Relaxed structures: Na5NpO6

One point defect at a time was put into Na5NpO6: Na vacancy (site 2 of 3); Np interstitial. The perfect cell has 36 atoms. In each cell the atoms and the lattice relaxed.

Na5NpO6 (C2/m), relaxed in PBEsol:
{"group": "C2/m", "cell": {"a": 5.8, "b": 9.959, "c": 5.73, "beta": 110.46}, "sites": [["Na", "2a", 0, 0, 0], ["Na", "4g", 0, 0.3253, 0], ["Na", "4h", 0, 0.1667, 0.5], ["Np", "2d", 0, 0.5, 0.5], ["O", "4i", 0.2108, 0.5, 0.2894], ["O", "8j", 0.2175, 0.3558, 0.7233]]}

Na5NpO6 (C2/m), relaxed in PBEsol+U+D3(BJ)-ATM:
{"group": "C2/m", "cell": {"a": 5.714, "b": 9.839, "c": 5.632, "beta": 110.2}, "sites": [["Na", "2a", 0, 0, 0], ["Na", "4g", 0, 0.3218, 0], ["Na", "4h", 0, 0.1668, 0.5], ["Np", "2d", 0, 0.5, 0.5], ["O", "4i", 0.2122, 0.5, 0.2856], ["O", "8j", 0.2204, 0.3541, 0.7253]]}

A neutral Na vacancy (site 2 of 3) in Na5NpO6 (C2/m), 36-atom cell, spin-polarized, relaxed in PBEsol:
35
Lattice="0.8922 -5.0045 5.3804 0.8922 5.0045 5.3804 -7.7687 0 5.3413" pbc="T T T"
O -2.246 -0.017 1.567
Np -3.878 -0.018 2.707
Na -0.997 1.659 2.684
O -3.014 -1.405 3.83
O 0.251 -0.017 3.8
O -3.062 1.436 3.911
Na -2.019 -3.257 5.381
Na 0.886 -1.75 5.37
Na -1.989 3.254 5.377
Na -2.178 -0.016 5.495
O -6.701 1.436 6.798
O -6.75 -1.405 6.879
O -0.928 -1.438 6.873
O -0.919 1.43 6.876
O -3.812 3.548 6.87
O -4.216 0.072 6.954
Na -3.015 -1.686 8.033
Np -5.885 -0.018 8.002
Np -0.105 -0.003 8.064
Na -3.015 1.706 8.144
Na -5.856 3.318 8.056
Na -0.105 3.333 8.064
O -4.655 -4.932 9.135
O -5.06 -1.457 9.219
O -1.751 0 9.203
O -5.114 1.37 9.181
O 0.718 -1.438 9.255
O 0.709 1.43 9.252
Na -6.694 4.989 10.594
Na -3.989 -3.231 10.735
Na -3.989 0.039 10.735
Na -6.852 1.748 10.708
O -6.228 0 12.267
O -2.865 1.37 12.288
Na -4.964 1.706 13.325

A neutral Na vacancy (site 2 of 3) in Na5NpO6 (C2/m), 36-atom cell, spin-polarized, relaxed in PBEsol+U+D3(BJ)-ATM:
35
Lattice="0.8973 -4.9412 5.2964 0.8973 4.9412 5.2964 -7.6415 0 5.2296" pbc="T T T"
Na -0.975 1.64 2.637
Np -3.816 -0.022 2.653
O -2.969 -1.407 3.785
O 0.241 -0.02 3.763
O -2.991 1.439 3.842
Na -1.986 -3.173 5.284
Na 0.894 -1.763 5.288
Na -1.946 3.178 5.282
Na -2.097 -0.009 5.379
O -6.621 -1.407 6.719
O -0.898 -1.435 6.745
O -6.6 1.439 6.661
O -0.891 1.433 6.749
O -4.119 0.056 6.79
O -1.293 4.921 6.808
Na -2.944 -1.667 7.887
Np -5.775 -0.022 7.851
Np -0.077 -0.002 7.933
Na -5.749 3.275 7.913
Na -0.077 3.29 7.933
Na -2.945 1.679 7.993
O -4.574 -4.885 9.01
O -4.999 1.362 9.023
O -4.946 -1.456 9.071
O 0.744 -1.435 9.122
O -1.715 0 9.065
O 0.737 1.433 9.118
Na -6.596 4.932 10.421
Na -3.898 -3.155 10.548
Na -3.898 0.037 10.548
Na -6.707 1.768 10.516
O -2.851 -1.456 12.026
O -6.081 0 12.031
O -2.797 1.362 12.073
Na -4.851 1.679 13.103

A neutral Na vacancy (site 2 of 3) in Na5NpO6 (C2/m), 36-atom cell, spin-polarized, relaxed in r2SCAN:
35
Lattice="0.8993 -4.9947 5.3638 0.8993 4.9947 5.3638 -7.7447 0 5.3106" pbc="T T T"
O -2.232 -0.021 1.559
Np -3.868 -0.02 2.696
Na -0.991 1.656 2.673
O -2.997 -1.409 3.815
O 0.25 -0.021 3.787
O -3.045 1.44 3.897
Na -2.007 -3.236 5.362
Na 0.893 -1.762 5.352
Na -1.975 3.233 5.358
Na -2.153 -0.013 5.468
O -6.729 -1.409 6.841
O -0.919 -1.444 6.844
O -6.682 1.44 6.759
O -0.91 1.435 6.847
O -3.799 3.534 6.839
O -4.185 0.076 6.92
Na -2.991 -1.683 8.003
Np -5.858 -0.02 7.961
Np -0.092 -0.004 8.037
Na -5.836 3.312 8.017
Na -0.092 3.323 8.037
Na -2.991 1.7 8.11
O -4.643 -4.918 9.101
O -5.083 1.371 9.137
O -5.028 -1.461 9.181
O 0.736 -1.444 9.23
O -1.737 -0.001 9.178
O 0.727 1.435 9.226
Na -6.674 4.982 10.552
Na -3.964 -3.204 10.692
Na -3.964 0.04 10.692
Na -6.821 1.759 10.658
O -6.191 -0.001 12.206
O -2.845 1.371 12.248
Na -4.937 1.7 13.274
